Relaxed structures: InGa2P3

One point defect at a time was put into InGa2P3: Ga-on-P antisite (next to 4 Ga); Ga-on-P antisite (next to 1 Ga and 3 In); In-on-Ga antisite (site 2 of 2). The perfect cell has 24 atoms. Its lattice was held, and the atoms relaxed.

InGa2P3 (Pmn21), relaxed in r2SCAN (our DFT code):
{"group": "Pmn2_1", "cell": {"a": 3.953, "b": 11.938, "c": 5.587}, "sites": [["Ga", "2a", 0, 0.262, 0.0009], ["Ga", "2a", 0, 0.5785, 0.0038], ["In", "2a", 0, 0.9093, 0.9991], ["P", "2a", 0, 0.0946, 0.2227], ["P", "2a", 0, 0.4194, 0.2605], ["P", "2a", 0, 0.7355, 0.2629]]}

InGa2P3 (Pmn21), relaxed in PBEsol (our DFT code):
{"group": "Pmn2_1", "cell": {"a": 3.941, "b": 11.897, "c": 5.568}, "sites": [["Ga", "2a", 0, 0.2619, 0.0008], ["Ga", "2a", 0, 0.5785, 0.0034], ["In", "2a", 0, 0.9094, 0.9994], ["P", "2a", 0, 0.0944, 0.2231], ["P", "2a", 0, 0.4193, 0.2605], ["P", "2a", 0, 0.7356, 0.2628]]}

InGa2P3 (Pmn21), relaxed in GAM (VASP):
{"group": "Pmn2_1", "cell": {"a": 3.995, "b": 12.034, "c": 5.643}, "sites": [["Ga", "2a", 0, 0.2606, 0.0008], ["Ga", "2a", 0, 0.5792, 0.0032], ["In", "2a", 0, 0.9102, 0.9984], ["P", "2a", 0, 0.0935, 0.2268], ["P", "2a", 0, 0.4191, 0.2589], ["P", "2a", 0, 0.7371, 0.2619]]}

A neutral Ga-on-P antisite (next to 4 Ga) in InGa2P3 (Pmn21), 24-atom cell, spin-polarized, relaxed in r2SCAN (our DFT code):
24
Lattice="-3.953 0 -5.5872 3.953 0 -5.5872 0 -11.9381 0" pbc="T T T"
Ga 0.002 -8.817 -11.17
In 0.004 -1.078 -11.167
In -1.976 -10.859 -8.378
In 1.976 -10.838 -8.369
Ga 1.976 -6.957 -8.338
Ga 1.976 -3.065 -8.34
P -0.004 -3.147 -7.058
P -0.005 -6.953 -7.041
P -0.002 -10.808 -6.833
Ga -0.002 -8.817 -5.583
Ga 0.042 -5.036 -5.648
In -0.004 -1.078 -5.58
P -1.976 -8.771 -4.261
P 1.976 -8.785 -4.265
Ga -1.976 -5.013 -4.271
P 1.976 -5.01 -4.258
P -1.976 -1.111 -4.035
P 1.976 -1.13 -4.045
Ga 1.976 -6.908 -2.824
Ga 1.976 -3.131 -2.81
P 0.005 -6.953 -1.453
P 0.004 -3.147 -1.471
P 0.002 -10.808 -1.246
Ga -0.042 -5.036 -0.061

A neutral Ga-on-P antisite (next to 4 Ga) in InGa2P3 (Pmn21), 24-atom cell, spin-polarized, relaxed in PBEsol (our DFT code):
24
Lattice="-3.9408 0 -5.5678 3.9408 0 -5.5678 0 -11.8971 0" pbc="T T T"
In 1.97 -10.8 -8.34
Ga 1.97 -6.932 -8.313
Ga 1.97 -3.054 -8.315
P -0.005 -6.931 -7.017
P -0.004 -3.133 -7.032
P -0.002 -10.774 -6.812
Ga -3.937 -8.79 -5.562
Ga -0.004 -8.79 -5.562
Ga 0.043 -5.02 -5.629
In -3.934 -1.073 -5.561
In -0.006 -1.073 -5.561
P 1.97 -8.757 -4.25
Ga -1.97 -4.993 -4.252
P -1.97 -8.746 -4.244
P 1.97 -4.992 -4.242
P -1.97 -1.101 -4.02
P 1.97 -1.124 -4.035
In 1.97 -10.823 -2.784
Ga 1.97 -6.885 -2.811
Ga 1.97 -3.118 -2.798
P 0.004 -3.133 -1.464
P 0.005 -6.931 -1.449
P 0.002 -10.774 -1.244
Ga -0.043 -5.02 -0.061

A neutral Ga-on-P antisite (next to 4 Ga) in InGa2P3 (Pmn21), 24-atom cell, spin-polarized, relaxed in GAM (VASP):
24
Lattice="-3.9945 0 -5.6433 3.9945 0 -5.6433 0 -12.0342 0" pbc="T T T"
Ga 0.003 -8.916 -11.274
In 0.001 -1.068 -11.261
In -1.997 -10.956 -8.438
In 1.997 -10.933 -8.433
Ga 1.997 -7.074 -8.441
Ga 1.997 -3.007 -8.441
P 0.004 -7.037 -7.105
P 0.005 -3.128 -7.128
P 0.002 -10.911 -6.915
Ga 0.087 -5.068 -5.756
Ga 3.908 -5.068 -5.756
Ga -0.003 -8.916 -5.631
In -0.001 -1.068 -5.618
P -1.997 -8.905 -4.302
P 1.997 -8.885 -4.294
Ga -1.997 -5.045 -4.283
P 1.997 -5.048 -4.282
P -1.997 -1.063 -4.102
P 1.997 -1.119 -4.096
Ga 1.997 -6.99 -2.839
Ga 1.997 -3.126 -2.828
P -0.004 -7.037 -1.462
P -0.005 -3.128 -1.484
P -0.002 -10.911 -1.271

A neutral Ga-on-P antisite (next to 1 Ga and 3 In) in InGa2P3 (Pmn21), 24-atom cell, spin-polarized, relaxed in r2SCAN (our DFT code):
24
Lattice="-3.953 0 -5.5872 3.953 0 -5.5872 0 -11.9381 0" pbc="T T T"
Ga -0.001 -8.791 -11.17
In -1.976 -10.844 -8.358
Ga 1.976 -6.915 -8.379
Ga -1.976 -3.142 -8.379
P 0.002 -3.184 -7.052
P 0 -6.929 -7.044
P 0.02 -10.77 -6.836
Ga 0.001 -8.791 -5.583
Ga -0.005 -5.045 -5.598
In 0.016 -1.065 -5.646
P 1.976 -8.776 -4.258
P -1.976 -8.732 -4.273
P -1.976 -5.063 -4.252
P 1.976 -5.01 -4.251
P 1.976 -1.127 -4.03
Ga -1.976 -1.148 -3.942
In -1.976 -10.798 -2.841
Ga 1.976 -6.906 -2.813
Ga -1.976 -3.229 -2.802
P 0 -6.929 -1.456
P -0.002 -3.184 -1.465
P -0.02 -10.77 -1.249
In -0.016 -1.065 -0.059
Ga 0.005 -5.045 -0.011

A neutral Ga-on-P antisite (next to 1 Ga and 3 In) in InGa2P3 (Pmn21), 24-atom cell, spin-polarized, relaxed in PBEsol (our DFT code):
24
Lattice="-3.9408 0 -5.5678 3.9408 0 -5.5678 0 -11.8971 0" pbc="T T T"
Ga -0.001 -8.762 -11.131
In -1.97 -10.809 -8.325
Ga 1.97 -6.89 -8.347
Ga -1.97 -3.128 -8.348
P 0 -6.905 -7.022
P 0.004 -3.168 -7.029
P 0.023 -10.737 -6.812
Ga 0.001 -8.762 -5.563
Ga -0.003 -5.028 -5.58
In 0.017 -1.063 -5.622
P -1.97 -8.698 -4.26
P 1.97 -8.75 -4.242
P -1.97 -5.05 -4.245
P 1.97 -4.991 -4.238
P 1.97 -1.119 -4.015
Ga -1.97 -1.141 -3.923
In -1.97 -10.753 -2.833
Ga 1.97 -6.882 -2.803
Ga -1.97 -3.228 -2.795
P 0 -6.905 -1.454
P -0.004 -3.168 -1.461
P -0.023 -10.737 -1.244
In -0.017 -1.063 -0.054
Ga 0.003 -5.028 -0.012

A neutral Ga-on-P antisite (next to 1 Ga and 3 In) in InGa2P3 (Pmn21), 24-atom cell, spin-polarized, relaxed in GAM (VASP):
24
Lattice="-3.9945 0 -5.6433 3.9945 0 -5.6433 0 -12.0342 0" pbc="T T T"
Ga 0 -8.872 -11.281
Ga 1.997 -6.976 -8.464
Ga 1.997 -3.283 -8.454
Ga -1.997 -3.161 -8.463
In -1.997 -10.932 -8.442
P 0.004 -6.989 -7.106
P 0.001 -3.208 -7.116
P 0.013 -10.859 -6.925
In 0.062 -1.067 -5.728
In 3.932 -1.067 -5.728
Ga 0 -8.872 -5.638
Ga -3.99 -5.087 -5.647
Ga -0.004 -5.087 -5.647
P 1.997 -8.861 -4.297
P -1.997 -8.8 -4.319
P -1.997 -5.112 -4.29
P 1.997 -5.055 -4.282
P 1.997 -1.124 -4.087
Ga -1.997 -1.139 -3.991
In -1.997 -10.83 -2.841
Ga 1.997 -6.972 -2.832
P -0.004 -6.989 -1.463
P -0.001 -3.208 -1.473
P -0.013 -10.859 -1.282

A neutral In-on-Ga antisite (site 2 of 2) in InGa2P3 (Pmn21), 24-atom cell, relaxed in r2SCAN (our DFT code):
24
Lattice="-3.953 0 -5.5872 3.953 0 -5.5872 0 -11.9381 0" pbc="T T T"
In -0.003 -1.041 -11.167
In 1.976 -10.789 -8.374
Ga -1.976 -3.137 -8.377
In 1.976 -3.125 -8.377
P 0.008 -6.947 -7.06
P -0.098 -3.158 -6.964
P 0.004 -10.791 -6.848
Ga 0.002 -8.809 -5.599
Ga -0.001 -5.075 -5.606
In 0.003 -1.041 -5.58
P -1.976 -8.778 -4.29
P 1.976 -8.785 -4.27
P -1.976 -5.131 -4.298
P 1.976 -5.015 -4.246
P -1.976 -0.988 -4.079
P 1.976 -1.138 -4.034
In 1.976 -10.859 -2.795
Ga -1.976 -6.952 -2.82
Ga 1.976 -6.917 -2.819
P -0.008 -6.947 -1.473
P 0.098 -3.158 -1.377
P -0.004 -10.791 -1.26
Ga -0.002 -8.809 -0.012
Ga 0.001 -5.075 -0.019

A neutral In-on-Ga antisite (site 2 of 2) in InGa2P3 (Pmn21), 24-atom cell, relaxed in PBEsol (our DFT code):
24
Lattice="-3.9408 0 -5.5678 3.9408 0 -5.5678 0 -11.8971 0" pbc="T T T"
In 1.97 -10.753 -8.346
Ga -1.97 -3.125 -8.349
In 1.97 -3.113 -8.347
P 0.008 -6.924 -7.036
P -0.097 -3.146 -6.94
P 0.004 -10.756 -6.825
Ga 0.003 -8.779 -5.578
Ga 0 -5.058 -5.584
In 0.004 -1.037 -5.562
In 3.937 -1.037 -5.562
P 1.97 -8.757 -4.254
P -1.97 -8.749 -4.276
P -1.97 -5.113 -4.283
P 1.97 -4.998 -4.232
P -1.97 -0.985 -4.066
P 1.97 -1.132 -4.022
In 1.97 -10.823 -2.786
Ga -1.97 -6.928 -2.807
Ga 1.97 -6.893 -2.807
P -0.008 -6.924 -1.468
P 0.097 -3.146 -1.372
P -0.004 -10.756 -1.258
Ga -0.003 -8.779 -0.01
Ga 0 -5.058 -0.017

A neutral In-on-Ga antisite (site 2 of 2) in InGa2P3 (Pmn21), 24-atom cell, relaxed in GAM (VASP):
24
Lattice="-3.9945 0 -5.6433 3.9945 0 -5.6433 0 -12.0342 0" pbc="T T T"
In -0.001 -1.044 -11.276
In -1.997 -10.956 -8.459
In 1.997 -10.895 -8.457
Ga -1.997 -3.143 -8.459
P 0.008 -7.006 -7.118
P -0.088 -3.165 -7.041
P 0.005 -10.893 -6.937
Ga 0.002 -8.898 -5.652
Ga -0.004 -5.104 -5.659
In 0.001 -1.044 -5.633
P -1.997 -8.867 -4.321
P 1.997 -8.875 -4.304
P -1.997 -5.154 -4.328
P 1.997 -5.052 -4.28
P 1.997 -1.132 -4.1
P -1.997 -0.996 -4.142
Ga -1.997 -7.008 -2.844
Ga 1.997 -6.979 -2.842
In -1.997 -3.13 -2.821
P -0.008 -7.006 -1.475
P 0.088 -3.165 -1.398
P -0.005 -10.893 -1.294
Ga -0.002 -8.898 -0.008
Ga 0.004 -5.104 -0.016
